Computed properties of Mg4Ge4Te3SSe4 (P1)

This crystal was derived from MgPbSSe (C2/m; itself made from PbSe by substitution) by replacing 75% of the S by Te in an ordered pattern, then replacing Pb by Ge.

We optimised the atoms and lattice with plane-wave r2SCAN in VASP. We then ran the hybrid HSE06 (VASP) on the result.

Computing times, on virtual CPUs of a shared Intel Xeon server
Method | k-points | One run
r2SCAN (VASP) | 4×4×4 | not given
r2SCAN (GPAW) | 4×4×4 | 12 min on 6 CPUs
TASK (GPAW) | 4×4×4 | 9 min on 4 CPUs
MN12-SX (VASP) | 2×2×2 | not given
HSE06 (VASP) | 2×2×2 | not given
One run is the wall time to compute the 16-atom cell from scratch, at fixed geometry with those k-points, plus any analysis of its bands, orbitals and charges, which differs between methods.

Spin-orbit coupling is left out of the properties listed below, though the crystal holds Te. The formation energy's elemental references include the S8 molecule.

Band gap (eV): r2SCAN gives 1.28, HSE06 gives 1.52
Formation energy (eV/atom): r2SCAN gives −0.635
Volume per atom (Å³): r2SCAN gives 24.76
Harmonic-mean electron mass (m_e): r2SCAN gives 0.334

In r2SCAN the gap is indirect; the valence edge is mainly Se p, Te p and Ge s. PBEsol in the program VASP disagrees on the band gap, giving 0.50 eV. The hybrid MN12-SX in the program VASP disagrees on the band gap, giving 2.09 eV.

At 0 K, the machine-learned potential PET-OMat-S finds no imaginary vibration at the zone centre.

The crystal is triclinic, P1 (No. 1), with a = 6.926 Å, b = 8.176 Å, c = 8.363 Å, α = 60.9°, β = 87.6°, γ = 74.3°. Its sites are Mg (0.972, 0.037, 0.974), (0.985, 0.522, 0.460), (0.973, 0.479, 0.004), (0.923, 0.068, 0.453); Te (0.254, 0.741, 0.916), (0.261, 0.212, 0.402), (0.775, 0.743, 0.639); S (0.779, 0.214, 0.132); Se (0.255, 0.243, 0.915), (0.271, 0.704, 0.407), (0.783, 0.722, 0.133), (0.783, 0.260, 0.639); Ge (0.485, 0.496, 0.719), (0.504, 0.039, 0.211), (0.501, 0.536, 0.247), (0.497, 0.983, 0.749).